Relaxed structures: GeSiO4

Films of GeSiO4 with (001) faces were cut to different thicknesses. Each has the bulk's composition, and bare surfaces. Indices refer to the conventional cell of the ordered crystal (C2). On the tetragonal axes of the simpler crystal in which Si and Ge aren't told apart, (001) is of the type {110}. The in-plane lattice was held at the bulk's, and all atoms relaxed.

GeSiO4 (C2), relaxed in r2SCAN (VASP):
{"group": "C2", "cell": {"a": 12.448, "b": 5.066, "c": 8.512, "beta": 132.25}, "sites": [["Ge", "4c", 0.1656, 0.7091, 0.9801], ["O", "4c", 0.0141, 0.6938, 0.2568], ["O", "4c", 0.1785, 0.8537, 0.1769], ["O", "4c", 0.2115, 0.064, 0.4853], ["O", "4c", 0.2318, 0.3871, 0.0543], ["Si", "4c", 0.1735, 0.7924, 0.3585]]}

GeSiO4 (C2), relaxed in PBEsol (VASP):
{"group": "C2", "cell": {"a": 12.584, "b": 5.041, "c": 8.652, "beta": 133.35}, "sites": [["Ge", "4c", 0.1679, 0.2814, 0.3485], ["O", "4c", 0.0158, 0.334, 0.7926], ["O", "4c", 0.189, 0.1307, 0.1898], ["O", "4c", 0.2064, 0.9476, 0.9267], ["O", "4c", 0.2463, 0.0907, 0.5731], ["Si", "4c", 0.1764, 0.2156, 0.9957]]}

The (001) surface of GeSiO4 (C2), 6.3 Å film, relaxed in r2SCAN (VASP):
12
Lattice="5.0354 0 0 -2.5177 6.2862 0 0 0 18.7662" pbc="T T F"
O 0.622 0.219 6.44
Ge 1.873 6.144 7.395
O 1.343 4.558 7.869
O 3.409 0.957 8.319
O -0.593 3.283 9.146
Si 0.899 3.875 9.28
Si 3.416 2.082 9.486
O 1.925 2.674 9.62
O 0.892 4.999 10.448
O 3.861 1.398 10.897
Ge 1.873 6.098 11.371
O -1.896 5.737 12.326

The (001) surface of GeSiO4 (C2), 6.3 Å film, relaxed in PBEsol (VASP):
12
Lattice="5.0503 0 0 -2.5252 6.3037 0 0 0 18.7662" pbc="T T F"
O 0.529 0.282 6.343
Ge 1.856 6.185 7.369
O 1.41 4.573 7.864
O 3.372 0.941 8.323
O -0.533 3.253 9.097
Si 0.941 3.894 9.28
Si 3.467 2.079 9.487
O 1.992 2.72 9.669
O 0.847 5.032 10.444
O 3.935 1.4 10.902
Ge 1.856 6.092 11.397
O -1.996 5.691 12.423

The (001) surface of GeSiO4 (C2), 12.7 Å film, relaxed in r2SCAN (VASP):
24
Lattice="5.0354 0 0 -2.5177 6.2862 0 0 0 25.1143" pbc="T T F"
O 0.675 0.359 6.538
Ge 1.924 6.27 7.483
O 1.39 4.683 7.945
O 3.416 1.054 8.39
O -0.561 3.384 9.168
Si 0.925 3.985 9.336
Si 3.444 2.198 9.534
O 1.953 2.789 9.679
O 0.89 5.053 10.547
O 3.886 1.545 10.956
Ge 1.512 6.241 11.638
O -1.832 5.93 11.942
O 0.686 6.147 13.172
Ge -1.005 5.836 13.477
O -1.149 4.247 14.158
O 0.89 0.738 14.567
O 1.953 3.003 15.435
Si 3.444 3.593 15.58
Si 0.925 1.806 15.778
O -0.561 2.407 15.947
O -1.619 4.738 16.724
O 1.39 1.108 17.169
Ge -0.593 5.808 17.632
O 0.675 5.433 18.577

The (001) surface of GeSiO4 (C2), 12.7 Å film, relaxed in PBEsol (VASP):
24
Lattice="5.0503 0 0 -2.5252 6.3037 0 0 0 25.1143" pbc="T T F"
O 0.521 0.482 6.389
Ge 4.4 0.059 7.435
O 1.485 4.747 7.958
O 3.34 1.076 8.383
O -0.463 3.351 9.08
Si 0.978 4.039 9.34
Si 3.508 2.228 9.525
O 2.056 2.902 9.76
O 0.787 5.107 10.551
O 4.002 1.559 10.932
Ge 1.485 6.269 11.635
O -1.898 5.843 11.955
O 0.627 6.269 13.159
Ge -1.041 5.842 13.479
O -1.048 4.249 14.182
O 0.787 0.701 14.563
O 2.056 2.906 15.355
Si 3.508 3.579 15.589
Si 0.978 1.769 15.775
O -0.463 2.456 16.034
O -1.71 4.732 16.731
O 1.485 1.061 17.156
Ge -0.65 5.749 17.68
O 0.521 5.325 18.725

The (001) surface of GeSiO4 (C2), 19.0 Å film, relaxed in r2SCAN (VASP):
36
Lattice="5.0354 0 0 -2.5177 6.2862 0 0 0 31.4623" pbc="T T F"
O 0.602 0.625 6.526
Ge 4.415 0.218 7.518
O 1.472 4.902 8.036
O 3.357 1.253 8.436
O -0.481 3.524 9.157
Si 0.965 4.188 9.404
Si 3.488 2.394 9.582
O 2.034 3.046 9.806
O 0.802 5.251 10.612
O 3.987 1.715 10.974
Ge 3.996 0.134 11.693
O -1.905 5.977 12.033
O 3.129 0.16 13.206
Ge -1.038 5.995 13.546
O -1.01 4.424 14.279
O 0.752 0.844 14.633
O 2.123 2.978 15.354
Si 3.525 3.712 15.646
Si 1.007 1.914 15.816
O -0.395 2.648 16.109
O -1.765 4.783 16.83
O 1.508 1.202 17.183
Ge -1.038 5.918 17.916
O 0.611 5.467 18.257
O -1.905 5.936 19.429
Ge 1.478 5.492 19.769
O 1.469 3.911 20.488
O 3.32 0.375 20.85
O -0.484 2.58 21.656
Si 0.971 3.233 21.88
Si 3.483 1.438 22.059
O 2.037 2.102 22.305
O 0.84 4.374 23.026
O 3.989 0.725 23.426
Ge 1.897 5.409 23.945
O -1.916 5.001 24.936

The (001) surface of GeSiO4 (C2), 19.0 Å film, relaxed in PBEsol (VASP):
36
Lattice="5.0503 0 0 -2.5252 6.3037 0 0 0 31.4623" pbc="T T F"
O 0.523 0.62 6.404
Ge 4.402 0.195 7.449
O 1.526 4.884 7.998
O 3.323 1.209 8.383
O -0.409 3.441 9.068
Si 1.008 4.161 9.367
Si 3.54 2.348 9.532
O 2.111 3.054 9.806
O 0.754 5.217 10.579
O 4.066 1.655 10.915
Ge 3.981 0.081 11.657
O -1.964 5.875 12.035
O 3.087 0.19 13.152
Ge -1.075 6.013 13.531
O -0.97 4.475 14.334
O 0.704 0.882 14.573
O 2.152 2.978 15.325
Si 3.544 3.725 15.674
Si 1.019 1.917 15.788
O -0.373 2.665 16.137
O -1.821 4.76 16.89
O 1.556 1.167 17.128
Ge -1.075 5.933 17.931
O 0.562 5.452 18.311
O -1.964 6.07 19.428
Ge 1.456 5.561 19.805
O 1.541 3.988 20.548
O 3.279 0.425 20.884
O -0.414 2.588 21.656
Si 1.015 3.294 21.931
Si 3.533 1.481 22.096
O 2.116 2.201 22.395
O 0.797 4.433 23.079
O 4.051 0.758 23.464
Ge 1.877 5.447 24.013
O -2.002 5.022 25.058
